Orthorhombic Tl2NCl from first principles

Tl2NCl was modelled from In2NCl (Pmn21; itself made from InS by substitution) by replacing In by Tl.

How was it computed?
The geometry is from rev-vdW-DF2 (VASP, 520 eV cutoff) under symmetry constraints. Single-point runs followed with the hybrid HSE06@PBE (GPAW) and SCAN (GPAW).

Computing times, on virtual CPUs of a shared server
Method | k-points | One run
rev-vdW-DF2 (VASP) | 7×2×5 | not given
SCAN (GPAW) | 7×2×5 | 14 min on 4 CPUs
HSE06@PBE (GPAW) | 4×1×3 | 2.8 min on 2 CPUs
One run is the wall time to compute the 8-atom cell from scratch, at fixed geometry with those k-points, plus any analysis of its bands, orbitals and charges, which differs between methods.

An atom moved by 2.9 Å as the cell relaxed, so its bonds may not be those that it was built with. The cell's proportions changed by 51% as it relaxed. A machine-learned potential finds that this structure, once disturbed, distorts and gains at least 44 meV per atom. The HSE06@PBE k-mesh misses a band edge, which was reached by a step of 0.36 eV along the rev-vdW-DF2 bands. Spin-orbit coupling is left out of the properties listed below, though the crystal holds Tl.

What does the calculation predict?
Band gap (eV): rev-vdW-DF2 gives 0.58, HSE06@PBE gives 1.35, SCAN gives 0.71
Formation energy (eV/atom): rev-vdW-DF2 gives 0.011
Volume per atom (Å³): rev-vdW-DF2 gives 24.02

In rev-vdW-DF2 the gap is indirect; the valence edge is mainly N p.

Where are the atoms?
data_Tl2NCl
_symmetry_space_group_name_H-M 'Pmn21'
_symmetry_Int_Tables_number 31
_cell_length_a 3.569
_cell_length_b 8.814
_cell_length_c 6.108
_cell_angle_alpha 90
_cell_angle_beta 90
_cell_angle_gamma 90
loop_
_atom_site_label
_atom_site_fract_x
_atom_site_fract_y
_atom_site_fract_z
N1 0 0.1051 0.8606
Cl1 0 0.2827 0.3378
Tl1 0 0.9778 0.5541
Tl2 0 0.6519 0.2474